Relaxed structures: AgSnCl3

Films of AgSnCl3 were cut with (0001) or (10-11) faces. Each has the bulk's composition, and bare surfaces. Indices refer to the conventional cell of the ordered crystal (R-3). On the hexagonal axes of the simpler crystal in which Ag and Sn aren't told apart, (0001) is of the type {0001}. The in-plane lattice was held at the bulk's, and all atoms relaxed.

AgSnCl3 (R-3), relaxed in PBEsol (ABINIT):
{"group": "R-3", "cell": {"a": 7.123, "c": 18.003}, "sites": [["Ag", "6c", 0, 0, 0.143], ["Cl", "18f", 0.025, 0.7217, 0.7502], ["Sn", "6c", 0, 0, 0.348]]}

AgSnCl3 (R-3), relaxed in AM05 (SIESTA):
{"group": "R-3", "cell": {"a": 7.211, "c": 18.162}, "sites": [["Ag", "6c", 0, 0, 0.1423], ["Cl", "18f", 0.0194, 0.3004, 0.7511], ["Sn", "6c", 0, 0, 0.3493]]}

The (0001) surface of AgSnCl3 (R-3), 12.0 Å film, relaxed in HSE06 (VASP):
20
Lattice="7.3479 0 0 -3.6739 6.3634 0 0 0 24.117" pbc="T T F"
Cl 5.285 0.202 7.539
Cl 1.207 1.686 7.539
Cl 4.53 4.475 7.539
Ag 3.674 2.121 8.19
Sn 0 4.242 8.694
Sn 0 0 9.134
Cl -1.317 2.627 10.403
Cl 2.057 3.909 10.403
Cl -0.74 6.191 10.403
Ag 3.674 2.121 11.72
Ag 0 4.242 12.397
Cl 4.414 0.173 13.714
Cl 1.616 2.454 13.714
Cl 4.991 3.737 13.714
Sn 0 0 14.983
Sn 3.674 2.121 15.423
Ag 0 4.242 15.927
Cl -0.856 1.888 16.578
Cl 2.467 4.678 16.578
Cl -1.611 6.161 16.578

The (0001) surface of AgSnCl3 (R-3), 12.0 Å film, relaxed in PBEsol (ABINIT):
20
Lattice="7.1222 0 0 -3.5611 6.168 0 0 0 24.117" pbc="T T F"
Cl 5.049 0.221 7.613
Cl 1.229 1.685 7.613
Cl 4.406 4.261 7.613
Sn 0 4.112 8.628
Ag 3.561 2.056 8.723
Sn 0 0 9.24
Cl -1.255 2.495 10.487
Cl 2.028 3.834 10.487
Cl -0.773 6.007 10.487
Ag 3.561 2.056 11.738
Ag 0 4.112 12.379
Cl 4.335 0.161 13.63
Cl 1.533 2.334 13.63
Cl 4.816 3.674 13.63
Sn 0 0 14.877
Ag 0 4.112 15.394
Sn 3.561 2.056 15.489
Cl -0.845 1.907 16.504
Cl 2.333 4.483 16.504
Cl -1.487 5.947 16.504

The (0001) surface of AgSnCl3 (R-3), 12.0 Å film, relaxed in r2SCAN (VASP):
20
Lattice="7.3395 0 0 -3.6697 6.3562 0 0 0 24.117" pbc="T T F"
Cl 5.282 0.264 7.687
Cl 1.258 1.65 7.687
Cl 4.47 4.442 7.687
Ag 3.67 2.119 8.658
Sn 0 4.237 8.67
Sn 0 0 9.27
Cl -1.303 2.661 10.453
Cl 2.017 3.897 10.453
Cl -0.714 6.154 10.453
Ag 3.67 2.119 11.679
Ag 0 4.237 12.438
Cl 4.383 0.202 13.664
Cl 1.653 2.459 13.664
Cl 4.973 3.695 13.664
Sn 0 0 14.847
Sn 3.67 2.119 15.447
Ag 0 4.237 15.459
Cl -0.8 1.914 16.43
Cl 2.412 4.706 16.43
Cl -1.612 6.092 16.43

The (0001) surface of AgSnCl3 (R-3), 12.0 Å film, relaxed in AM05 (SIESTA):
20
Lattice="7.2103 0 0 -3.6051 6.2443 0 0 0 24.117" pbc="T T F"
Cl 5.114 0.212 7.595
Cl 1.231 1.709 7.595
Cl 4.47 4.323 7.595
Sn 0 4.163 8.567
Ag 3.605 2.081 8.721
Sn 0 0 9.269
Cl -1.268 2.515 10.466
Cl 2.06 3.889 10.466
Cl -0.793 6.084 10.466
Ag 3.605 2.081 11.766
Ag 0 4.163 12.351
Cl 4.398 0.16 13.651
Cl 1.545 2.356 13.651
Cl 4.873 3.729 13.651
Sn 0 0 14.848
Ag 0 4.163 15.396
Sn 3.605 2.081 15.55
Cl -0.865 1.921 16.522
Cl 2.374 4.535 16.522
Cl -1.509 6.032 16.522
